Relaxed structures: KN3

In KN3, every K atom was replaced by Rb or Cs. Each began in the structure of KN3, and the atoms and the lattice relaxed within its symmetry.

KN3 (P4/mmm), relaxed in HSE06 (VASP):
{"group": "P4/mmm", "cell": {"a": 3.617, "c": 5.461}, "sites": [["K", "1a", 0, 0, 0], ["N", "1d", 0.5, 0.5, 0.5], ["N", "2h", 0.5, 0.5, 0.285]]}

KN3 (P4/mmm), relaxed in PBEsol (Quantum ESPRESSO):
{"group": "P4/mmm", "cell": {"a": 3.537, "c": 5.422}, "sites": [["K", "1a", 0, 0, 0], ["N", "1d", 0.5, 0.5, 0.5], ["N", "2h", 0.5, 0.5, 0.2817]]}

KN3 (P4/mmm), relaxed in LDA (GPAW):
{"group": "P4/mmm", "cell": {"a": 3.389, "c": 5.344}, "sites": [["K", "1a", 0, 0, 0], ["N", "1d", 0.5, 0.5, 0.5], ["N", "2h", 0.5, 0.5, 0.2803]]}

KN3 (P4/mmm), relaxed in MS1 (VASP):
{"group": "P4/mmm", "cell": {"a": 3.621, "c": 5.467}, "sites": [["K", "1a", 0, 0, 0], ["N", "1d", 0.5, 0.5, 0.5], ["N", "2h", 0.5, 0.5, 0.2831]]}

KN3 (P4/mmm), relaxed in SCAN (GPAW):
{"group": "P4/mmm", "cell": {"a": 3.533, "c": 5.414}, "sites": [["K", "1a", 0, 0, 0], ["N", "1d", 0.5, 0.5, 0.5], ["N", "2h", 0.5, 0.5, 0.2831]]}

RbN3 (P4/mmm), relaxed in HSE06 (VASP):
{"group": "P4/mmm", "cell": {"a": 3.806, "c": 5.579}, "sites": [["N", "1d", 0.5, 0.5, 0.5], ["N", "2h", 0.5, 0.5, 0.2894], ["Rb", "1a", 0, 0, 0]]}

RbN3 (P4/mmm), relaxed in LDA (GPAW):
{"group": "P4/mmm", "cell": {"a": 3.571, "c": 5.461}, "sites": [["N", "1d", 0.5, 0.5, 0.5], ["N", "2h", 0.5, 0.5, 0.2849], ["Rb", "1a", 0, 0, 0]]}

RbN3 (P4/mmm), relaxed in MS1 (VASP):
{"group": "P4/mmm", "cell": {"a": 3.815, "c": 5.594}, "sites": [["N", "1d", 0.5, 0.5, 0.5], ["N", "2h", 0.5, 0.5, 0.2879], ["Rb", "1a", 0, 0, 0]]}

RbN3 (P4/mmm), relaxed in SCAN (GPAW):
{"group": "P4/mmm", "cell": {"a": 3.72, "c": 5.563}, "sites": [["N", "1d", 0.5, 0.5, 0.5], ["N", "2h", 0.5, 0.5, 0.2889], ["Rb", "1a", 0, 0, 0]]}

CsN3 (P4/mmm), relaxed in HSE06 (VASP):
{"group": "P4/mmm", "cell": {"a": 4.05, "c": 5.712}, "sites": [["Cs", "1a", 0, 0, 0], ["N", "1d", 0.5, 0.5, 0.5], ["N", "2h", 0.5, 0.5, 0.2942]]}

CsN3 (P4/mmm), relaxed in LDA (GPAW):
{"group": "P4/mmm", "cell": {"a": 3.803, "c": 5.576}, "sites": [["Cs", "1a", 0, 0, 0], ["N", "1d", 0.5, 0.5, 0.5], ["N", "2h", 0.5, 0.5, 0.2892]]}

CsN3 (P4/mmm), relaxed in MS1 (VASP):
{"group": "P4/mmm", "cell": {"a": 4.073, "c": 5.728}, "sites": [["Cs", "1a", 0, 0, 0], ["N", "1d", 0.5, 0.5, 0.5], ["N", "2h", 0.5, 0.5, 0.2927]]}

CsN3 (P4/mmm), relaxed in SCAN (GPAW):
{"group": "P4/mmm", "cell": {"a": 3.992, "c": 5.663}, "sites": [["Cs", "1a", 0, 0, 0], ["N", "1d", 0.5, 0.5, 0.5], ["N", "2h", 0.5, 0.5, 0.2923]]}

RbN3 (P4/mmm), held on the lattice of KN3, relaxed in HSE06 (VASP):
{"group": "P4/mmm", "cell": {"a": 3.617, "c": 5.461}, "sites": [["N", "1d", 0.5, 0.5, 0.5], ["N", "2h", 0.5, 0.5, 0.2854], ["Rb", "1a", 0, 0, 0]]}

RbN3 (P4/mmm), held on the lattice of KN3, relaxed in PBEsol (Quantum ESPRESSO):
{"group": "P4/mmm", "cell": {"a": 3.537, "c": 5.422}, "sites": [["N", "1d", 0.5, 0.5, 0.5], ["N", "2h", 0.5, 0.5, 0.2821], ["Rb", "1a", 0, 0, 0]]}

RbN3 (P4/mmm), held on the lattice of KN3, relaxed in r2SCAN (VASP):
{"group": "P4/mmm", "cell": {"a": 3.546, "c": 5.448}, "sites": [["N", "1d", 0.5, 0.5, 0.5], ["N", "2h", 0.5, 0.5, 0.2836], ["Rb", "1a", 0, 0, 0]]}

RbN3 (P4/mmm), held on the lattice of KN3, relaxed in LDA (GPAW):
{"group": "P4/mmm", "cell": {"a": 3.39, "c": 5.344}, "sites": [["N", "1d", 0.5, 0.5, 0.5], ["N", "2h", 0.5, 0.5, 0.2809], ["Rb", "1a", 0, 0, 0]]}

RbN3 (P4/mmm), held on the lattice of KN3, relaxed in MS1 (VASP):
{"group": "P4/mmm", "cell": {"a": 3.621, "c": 5.468}, "sites": [["N", "1d", 0.5, 0.5, 0.5], ["N", "2h", 0.5, 0.5, 0.2836], ["Rb", "1a", 0, 0, 0]]}

RbN3 (P4/mmm), held on the lattice of KN3, relaxed in SCAN (GPAW):
{"group": "P4/mmm", "cell": {"a": 3.533, "c": 5.415}, "sites": [["N", "1d", 0.5, 0.5, 0.5], ["N", "2h", 0.5, 0.5, 0.2837], ["Rb", "1a", 0, 0, 0]]}
